Relaxed structures: Al3As2PO12

In Al3As2PO12, every P atom was replaced by Sb or Bi. Each began in the structure of Al3As2PO12, and the atoms and the lattice relaxed within its symmetry.

Al3As2PO12 (C2), relaxed in r2SCAN (VASP):
{"group": "C2", "cell": {"a": 8.602, "b": 5.041, "c": 11.162, "beta": 90.31}, "sites": [["Al", "2a", 0, 0.4541, 0], ["Al", "4c", 0.2321, 0.7714, 0.6625], ["As", "4c", 0.2273, 0.769, 0.1686], ["O", "4c", 0.0542, 0.648, 0.1238], ["O", "4c", 0.0638, 0.6393, 0.6001], ["O", "4c", 0.1279, 0.287, 0.4498], ["O", "4c", 0.1529, 0.2561, 0.9502], ["O", "4c", 0.1976, 0.0901, 0.7176], ["O", "4c", 0.2, 0.0807, 0.217], ["P", "2b", 0, 0.4629, 0.5]]}

Al3SbAs2O12 (C2), relaxed in r2SCAN (VASP):
{"group": "C2", "cell": {"a": 8.935, "b": 5.008, "c": 11.447, "beta": 90.14}, "sites": [["Al", "2b", 0, 0.4542, 0.5], ["Al", "4c", 0.2267, 0.7724, 0.1743], ["As", "4c", 0.2295, 0.7766, 0.6628], ["O", "4c", 0.0523, 0.658, 0.1283], ["O", "4c", 0.0655, 0.6583, 0.6135], ["O", "4c", 0.1421, 0.2509, 0.4442], ["O", "4c", 0.1549, 0.2298, 0.946], ["O", "4c", 0.2066, 0.097, 0.7032], ["O", "4c", 0.2117, 0.1066, 0.2181], ["Sb", "2a", 0, 0.4467, 0]]}

Al3BiAs2O12 (C2), relaxed in r2SCAN (VASP):
{"group": "C2", "cell": {"a": 8.876, "b": 5.01, "c": 11.594, "beta": 90.06}, "sites": [["Al", "2a", 0, 0.5449, 0], ["Al", "4c", 0.2238, 0.2271, 0.3208], ["As", "4c", 0.2281, 0.222, 0.8386], ["Bi", "2b", 0, 0.5524, 0.5], ["O", "4c", 0.0434, 0.3361, 0.3597], ["O", "4c", 0.0635, 0.3405, 0.8875], ["O", "4c", 0.1432, 0.7482, 0.0551], ["O", "4c", 0.1677, 0.7843, 0.5544], ["O", "4c", 0.2048, 0.9015, 0.7988], ["O", "4c", 0.2118, 0.8917, 0.2788]]}

Al3SbAs2O12 (C2), held on the lattice of Al3As2PO12, relaxed in PBE (VASP):
{"group": "C2", "cell": {"a": 8.802, "b": 5.154, "c": 11.357, "beta": 90.35}, "sites": [["Al", "2b", 0, 0.4562, 0.5], ["Al", "4c", 0.2238, 0.7742, 0.1757], ["As", "4c", 0.227, 0.7771, 0.6642], ["O", "4c", 0.0449, 0.6573, 0.1321], ["O", "4c", 0.0569, 0.6576, 0.6179], ["O", "4c", 0.1475, 0.2554, 0.4493], ["O", "4c", 0.1604, 0.233, 0.9494], ["O", "4c", 0.2005, 0.0914, 0.7057], ["O", "4c", 0.2045, 0.1022, 0.2188], ["Sb", "2a", 0, 0.4475, 0]]}

Al3SbAs2O12 (C2), held on the lattice of Al3As2PO12, relaxed in r2SCAN (VASP):
{"group": "C2", "cell": {"a": 8.602, "b": 5.042, "c": 11.163, "beta": 90.3}, "sites": [["Al", "2a", 0, 0.4517, 0], ["Al", "4c", 0.2202, 0.777, 0.6756], ["As", "4c", 0.2242, 0.7801, 0.1646], ["O", "4c", 0.0395, 0.6549, 0.6332], ["O", "4c", 0.0524, 0.6565, 0.12], ["O", "4c", 0.1515, 0.2513, 0.9507], ["O", "4c", 0.164, 0.2254, 0.4509], ["O", "4c", 0.1993, 0.0986, 0.2043], ["O", "4c", 0.203, 0.1101, 0.7174], ["Sb", "2b", 0, 0.4406, 0.5]]}
